Computed properties of CoRh4Al5 (P4/m)

This crystal was derived from IrRh4Al5 (P4/m; itself made from RhAl by substitution) by replacing Ir by Co.

We optimised the atoms and lattice with plane-wave PBEsol in VASP, keeping the symmetry. For comparison we relaxed it with the machine-learned potential PET-OMat-S.

Computing times, on virtual CPUs of a shared server
Method | k-points | One run
PBEsol (VASP) | 5×5×11 | 2.4 min on 1 CPU
r2SCAN (VASP) | 5×5×11 | 3.5 min on 2 CPUs
PET-OMat-S | n/a | under 1 s on 1 CPU
One run is the wall time to compute the 10-atom cell from scratch, at fixed geometry with those k-points, plus any analysis of its bands, orbitals and charges, which differs between methods.

The density of states is a broadened average over interpolated bands, and can be 20% or more from the value at the Fermi level itself. The properties listed below are for a state with no moment on Co.

Method | Formation energy (eV/atom) | Volume per atom (Å³) | Bulk modulus (GPa) | Density of states at E_F (states/eV per atom)
PBEsol | −0.991 | 12.78 | n/a | 0.30
PET-OMat-S | −0.980 | 13.15 | 186 | n/a

It has no band gap in PBEsol, and the states at the Fermi level are mainly Rh d and Co d.

At 0 K, PET-OMat-S finds no imaginary vibration in a supercell of 20 atoms.

The crystal is tetragonal (P4/m). Its primitive cell in POSCAR format:
CoRh4Al5
1.0
6.5786 0 0
0 6.5786 0
0 0 2.9524
Al Rh Co
5 4 1
Direct
0.9023 0.2894 0
0.0977 0.7106 0
0.2894 0.0977 0
0.5 0.5 0
0.7106 0.9023 0
0.8018 0.5992 0.5
0.1982 0.4008 0.5
0.4008 0.8018 0.5
0.5992 0.1982 0.5
0 0 0.5